Relaxed structures: ZnGeP2

Superlattices of ZnGeP2 and ZnGeAs2 were built with (001) interfaces. Each has n planes of P and then n of As, and n was varied. Each stands free: its atoms and lattice relaxed, so the two kinds of layer share one in-plane lattice. The two pure crystals are given unstrained, in the same structure.

ZnGeAsP (I212121), 1 + 1 superlattice, relaxed in PBEsol (Quantum ESPRESSO):
{"group": "I2_12_12_1", "cell": {"a": 5.508, "b": 5.554, "c": 10.956}, "sites": [["As", "4a", 0.2433, 0.5, 0.25], ["Ge", "4c", 0, 0.25, 0.8776], ["P", "4b", 0.25, 0.0064, 0], ["Zn", "4c", 0, 0.25, 0.3843]]}

ZnGeAsP (P-4), 2 + 2 superlattice, relaxed in PBEsol (Quantum ESPRESSO):
{"group": "P-4", "cell": {"a": 5.536, "c": 10.953}, "sites": [["As", "4h", 0.2468, 0.7442, 0.3698], ["Ge", "1b", 0, 0, 0.5], ["Ge", "1c", 0.5, 0.5, 0], ["Ge", "2g", 0, 0.5, 0.7569], ["P", "4h", 0.2474, 0.7442, 0.8802], ["Zn", "1a", 0, 0, 0], ["Zn", "1d", 0.5, 0.5, 0.5], ["Zn", "2g", 0, 0.5, 0.2341]]}
